Relaxed structures: Cu2ZnSiSe4

In Cu2ZnSiSe4, one Zn atom in 4 was replaced by Al or In. All runs used one cell of 32 atoms, in which the atoms and the lattice relaxed.

Cu2ZnSiSe4 (I-4), relaxed in r2SCAN:
{"group": "I-4", "cell": {"a": 5.562, "c": 10.931}, "sites": [["Cu", "2a", 0, 0, 0], ["Cu", "2c", 0, 0.5, 0.25], ["Se", "8g", 0.2368, 0.2446, 0.3791], ["Si", "2b", 0, 0, 0.5], ["Zn", "2d", 0, 0.5, 0.75]]}

Cu2ZnSiSe4 (I-4), relaxed in r2SCAN+D3(BJ)-ATM:
{"group": "I-4", "cell": {"a": 5.538, "c": 10.886}, "sites": [["Cu", "2a", 0, 0, 0], ["Cu", "2c", 0, 0.5, 0.25], ["Se", "8g", 0.2371, 0.245, 0.379], ["Si", "2b", 0, 0, 0.5], ["Zn", "2d", 0, 0.5, 0.75]]}

Al substituting for Zn in Cu2ZnSiSe4 (I-4), 1 in 4, relaxed in r2SCAN:
{"group": "I-4", "cell": {"a": 7.899, "c": 21.917}, "sites": [["Al", "2b", 0, 0, 0.5], ["Cu", "4e", 0, 0, 0.2485], ["Cu", "4f", 0, 0.5, 0.5016], ["Cu", "8g", 0.2475, 0.2511, 0.6254], ["Se", "8g", 0.0042, 0.2516, 0.4368], ["Se", "8g", 0.005, 0.253, 0.9355], ["Se", "8g", 0.0068, 0.7521, 0.1847], ["Se", "8g", 0.0075, 0.7547, 0.6863], ["Si", "8g", 0.2462, 0.2516, 0.8746], ["Zn", "2a", 0, 0, 0], ["Zn", "2c", 0, 0.5, 0.25], ["Zn", "2d", 0, 0.5, 0.75]]}

Al substituting for Zn in Cu2ZnSiSe4 (I-4), 1 in 4, relaxed in PBEsol:
{"group": "I-4", "cell": {"a": 7.841, "c": 21.823}, "sites": [["Al", "2b", 0, 0, 0.5], ["Cu", "4e", 0, 0, 0.2485], ["Cu", "4f", 0, 0.5, 0.5016], ["Cu", "8g", 0.2472, 0.2507, 0.6252], ["Se", "8g", 0.0028, 0.2539, 0.9358], ["Se", "8g", 0.0028, 0.2542, 0.4366], ["Se", "8g", 0.0034, 0.7533, 0.1852], ["Se", "8g", 0.0046, 0.7559, 0.6867], ["Si", "8g", 0.246, 0.2513, 0.8742], ["Zn", "2a", 0, 0, 0], ["Zn", "2c", 0, 0.5, 0.25], ["Zn", "2d", 0, 0.5, 0.75]]}

Al substituting for Zn in Cu2ZnSiSe4 (I-4), 1 in 4, relaxed in r2SCAN+D3(BJ)-ATM:
{"group": "I-4", "cell": {"a": 7.867, "c": 21.807}, "sites": [["Al", "2b", 0, 0, 0.5], ["Cu", "4e", 0, 0, 0.2485], ["Cu", "4f", 0, 0.5, 0.5015], ["Cu", "8g", 0.2476, 0.2508, 0.6253], ["Se", "8g", 0.0041, 0.2518, 0.4367], ["Se", "8g", 0.0046, 0.2531, 0.9355], ["Se", "8g", 0.0064, 0.7522, 0.1848], ["Se", "8g", 0.0071, 0.7548, 0.6864], ["Si", "8g", 0.2461, 0.2515, 0.8745], ["Zn", "2a", 0, 0, 0], ["Zn", "2c", 0, 0.5, 0.25], ["Zn", "2d", 0, 0.5, 0.75]]}

In substituting for Zn in Cu2ZnSiSe4 (I-4), 1 in 4, relaxed in r2SCAN:
{"group": "I-4", "cell": {"a": 7.902, "c": 22.276}, "sites": [["Cu", "4e", 0, 0, 0.2554], ["Cu", "4f", 0, 0.5, 0.5023], ["Cu", "8g", 0.2442, 0.7524, 0.8729], ["In", "2b", 0, 0, 0.5], ["Se", "8g", 0.0055, 0.7608, 0.1897], ["Se", "8g", 0.0102, 0.2517, 0.935], ["Se", "8g", 0.0103, 0.2754, 0.4281], ["Se", "8g", 0.0118, 0.75, 0.6842], ["Si", "8g", 0.2413, 0.7545, 0.128], ["Zn", "2a", 0, 0, 0], ["Zn", "2c", 0, 0.5, 0.25], ["Zn", "2d", 0, 0.5, 0.75]]}

In substituting for Zn in Cu2ZnSiSe4 (I-4), 1 in 4, relaxed in PBEsol:
{"group": "I-4", "cell": {"a": 7.859, "c": 22.063}, "sites": [["Cu", "4e", 0, 0, 0.2535], ["Cu", "4f", 0, 0.5, 0.502], ["Cu", "8g", 0.244, 0.7518, 0.8733], ["In", "2b", 0, 0, 0.5], ["Se", "8g", 0.0029, 0.7593, 0.1887], ["Se", "8g", 0.005, 0.272, 0.4301], ["Se", "8g", 0.0057, 0.2533, 0.9357], ["Se", "8g", 0.0063, 0.7524, 0.6851], ["Si", "8g", 0.2447, 0.2449, 0.8724], ["Zn", "2a", 0, 0, 0], ["Zn", "2c", 0, 0.5, 0.25], ["Zn", "2d", 0, 0.5, 0.75]]}

In substituting for Zn in Cu2ZnSiSe4 (I-4), 1 in 4, relaxed in r2SCAN+D3(BJ)-ATM:
{"group": "I-4", "cell": {"a": 7.865, "c": 22.191}, "sites": [["Cu", "4e", 0, 0, 0.2557], ["Cu", "4f", 0, 0.5, 0.5024], ["Cu", "8g", 0.2442, 0.7525, 0.873], ["In", "2b", 0, 0, 0.5], ["Se", "8g", 0.005, 0.7611, 0.1899], ["Se", "8g", 0.0098, 0.2758, 0.4281], ["Se", "8g", 0.0099, 0.2516, 0.935], ["Se", "8g", 0.0115, 0.7499, 0.6841], ["Si", "8g", 0.241, 0.7546, 0.128], ["Zn", "2a", 0, 0, 0], ["Zn", "2c", 0, 0.5, 0.25], ["Zn", "2d", 0, 0.5, 0.75]]}
